Relaxed structures: MoIrO6

Hydrostatic pressure was applied to MoIrO6. The atoms and the lattice relaxed at each pressure.

MoIrO6 (P4/mmm), unstable to distortion according to a learned potential, relaxed in PBE (Quantum ESPRESSO):
{"group": "P4/mmm", "cell": {"a": 3.795, "c": 7.594}, "sites": [["Ir", "1d", 0.5, 0.5, 0.5], ["Mo", "1c", 0.5, 0.5, 0], ["O", "2e", 0, 0.5, 0.5], ["O", "2f", 0, 0.5, 0], ["O", "2h", 0.5, 0.5, 0.2484]]}

MoIrO6 (P4/mmm), at 5 GPa, relaxed in PBE (Quantum ESPRESSO):
{"group": "P4/mmm", "cell": {"a": 3.765, "c": 7.538}, "sites": [["Ir", "1d", 0.5, 0.5, 0.5], ["Mo", "1c", 0.5, 0.5, 0], ["O", "2e", 0, 0.5, 0.5], ["O", "2f", 0, 0.5, 0], ["O", "2h", 0.5, 0.5, 0.2485]]}

MoIrO6 (P4/mmm), at 10 GPa, relaxed in PBE (Quantum ESPRESSO):
{"group": "P4/mmm", "cell": {"a": 3.738, "c": 7.488}, "sites": [["Ir", "1d", 0.5, 0.5, 0.5], ["Mo", "1c", 0.5, 0.5, 0], ["O", "2e", 0, 0.5, 0.5], ["O", "2f", 0, 0.5, 0], ["O", "2h", 0.5, 0.5, 0.2486]]}

MoIrO6 (P4/mmm), at 20 GPa, relaxed in PBE (Quantum ESPRESSO):
{"group": "P4/mmm", "cell": {"a": 3.693, "c": 7.399}, "sites": [["Ir", "1d", 0.5, 0.5, 0.5], ["Mo", "1c", 0.5, 0.5, 0], ["O", "2e", 0, 0.5, 0.5], ["O", "2f", 0, 0.5, 0], ["O", "2h", 0.5, 0.5, 0.2487]]}
